CoPtPdAg (Pmmm)

CoPtPdAg was modelled from FePtPdNi (Pmmm; itself made from Ni3Fe by substitution) by replacing Fe by Co, then replacing Ni by Ag.

The geometry is from PBE (our DFT code, 420 eV cutoff) under symmetry constraints. Single-point runs followed with r2SCAN (our DFT code) and PBEsol (VASP). Values from the machine-learned potential PET-OMat-S follow a separate relaxation.

Computing times, on virtual CPUs of a shared Intel Xeon (Granite Rapids) server
Method | k-points | One run
PBE (our DFT code) | 10×10×10 | 1.9 min on 2 CPUs
PBEsol (VASP) | 10×10×10 | not given
r2SCAN (our DFT code) | 10×10×10 | 2.3 min on 2 CPUs
PET-OMat-S | n/a | under 1 s on 1 CPU
One run is the wall time to compute the 4-atom cell from scratch, at fixed geometry with those k-points, plus any analysis of its bands, orbitals and charges, which differs between methods.

The density of states is a broadened average over interpolated bands, and can be 20% or more from the value at the Fermi level itself. The Fermi velocity is from interpolated bands, which at times puts it 10 to 20% too low. The spins were started parallel, and another order may lie lower.

data_CoPtPdAg
_symmetry_space_group_name_H-M 'Pmmm'
_symmetry_Int_Tables_number 47
_cell_length_a 3.809
_cell_length_b 3.903
_cell_length_c 4.059
_cell_angle_alpha 90
_cell_angle_beta 90
_cell_angle_gamma 90
loop_
_atom_site_label
_atom_site_fract_x
_atom_site_fract_y
_atom_site_fract_z
Co1 0 0 0
Ag1 0 0.5 0.5
Pd1 0.5 0 0.5
Pt1 0.5 0.5 0

At 0 K, PET-OMat-S finds no imaginary vibration in a supercell of 32 atoms. In PBE it is unstable against its elements.

Property | PBE | PET-OMat-S | r2SCAN | PBEsol
Formation energy (eV/atom) | 0.130 | 0.115 | n/a | n/a
Spin moment per atom (μB) | 0.68 | n/a | 0.69 | 0.67
Volume per atom (Å³) | 15.08 | 15.05 | n/a | n/a
Bulk modulus (GPa) | n/a | 147 | n/a | n/a
Density of states at E_F (states/eV per atom) | 1.19 | n/a | 0.70 | 1.40
Mean Fermi velocity (10⁵ m/s) | 2.8 | n/a | 4.7 | 2.5

It has no band gap in PBE, and the states at the Fermi level are mainly Co d. The force field EAM disagrees on the bulk modulus, giving 206 GPa.